Relaxed structures: Co3Pt3Ni2

The amount of Cu in Co3Pt3Ni2 was varied, by putting it in place of one Pt atom (next to 3 Ni and 9 Pt) in cells of 32 and 16 atoms. In each cell the atoms and the lattice relaxed.

Cu substituting for Pt (next to 3 Ni and 9 Pt) in Co3Pt3Ni2 (R3m), 8.33% Cu, spin-polarized, relaxed in PBE:
{"group": "R3m", "cell": {"a": 5.308, "c": 50.896}, "sites": [["Co", "3a", 0, 0, 0.255], ["Co", "3a", 0, 0, 0.5019], ["Co", "3a", 0, 0, 0.6259], ["Co", "9b", 0, 0.5, 0.255], ["Co", "9b", 0.0005, 0.5002, 0.5018], ["Co", "9b", 0.1668, 0.3337, 0.9592], ["Cu", "3a", 0, 0, 0.7457], ["Ni", "3a", 0, 0, 0.3698], ["Ni", "3a", 0, 0, 0.9978], ["Ni", "9b", 0.0031, 0.5016, 0.3698], ["Ni", "9b", 0.1668, 0.3336, 0.3314], ["Pt", "3a", 0, 0, 0.1264], ["Pt", "3a", 0, 0, 0.8781], ["Pt", "9b", 0.1667, 0.3333, 0.078], ["Pt", "9b", 0.1667, 0.3334, 0.2114], ["Pt", "9b", 0.1668, 0.3337, 0.4597]]}

Cu substituting for Pt (next to 3 Ni and 9 Pt) in Co3Pt3Ni2 (R3m), 16.7% Cu, spin-polarized, relaxed in PBE:
16
Lattice="-2.6553 0 0 1.3276 -2.2995 0 0 1.533 33.6256" pbc="T T T"
Ni 0 0 0.028
Ni -1.328 -0.767 1.988
Cu 0 -1.533 3.983
Pt 0 0 6.219
Co -1.328 -0.767 8.372
Pt 0 -1.533 10.541
Co 0 0 12.75
Co -1.328 -0.767 14.661
Ni 0 -1.533 16.637
Ni 0 0 18.588
Pt -1.328 -0.767 20.75
Pt -1.328 0.767 23.261
Co 0 0 25.389
Pt -1.328 -0.767 27.567
Co -1.328 0.767 29.774
Co 0 0 31.686
